Computed properties of PdWS2Se2 (P2/m)

This crystal was derived from SnMoS2Se2 (P2/m; itself made from SnS2 by substitution) by replacing Mo by W, then replacing Sn by Pd.

Method
Structure relaxed by rev-vdW-DF2 in the program VASP.

Computing times, on virtual CPUs of a shared server
Method | k-points | One run
rev-vdW-DF2 (VASP) | 6×10×5 | 3.5 min on 1 CPU
r2SCAN+rVV10 (VASP) | 6×10×5 | 4.4 min on 2 CPUs
One run is the wall time to compute the 6-atom cell from scratch, at fixed geometry with those k-points, plus any analysis of its bands, orbitals and charges, which differs between methods.

A machine-learned potential finds that this structure, once disturbed, distorts and gains at least 67 meV per atom. The density of states is a broadened average over interpolated bands, and can be 20% or more from the value at the Fermi level itself. The formation energy's elemental references include the S8 molecule.

Structure
data_PdWS2Se2
_symmetry_space_group_name_H-M 'P2/m'
_symmetry_Int_Tables_number 10
_cell_length_a 5.669
_cell_length_b 3.342
_cell_length_c 6.405
_cell_angle_alpha 90
_cell_angle_beta 90.78
_cell_angle_gamma 90
loop_
_atom_site_label
_atom_site_fract_x
_atom_site_fract_y
_atom_site_fract_z
S1 0.233 0 0.3252
Se1 0.7277 0.5 0.1845
W1 0 0.5 0.5
Pd1 0 0 0

Properties
Method | Formation energy (eV/atom) | Volume per atom (Å³) | Density of states at E_F (states/eV per atom)
rev-vdW-DF2 | −0.322 | 20.22 | 0.58

It has no band gap in rev-vdW-DF2, and the states at the Fermi level are mainly W d, Se p and Pd d. Local-orbital LDA in the program SIESTA disagrees on the volume per atom, giving 18.74 Å³.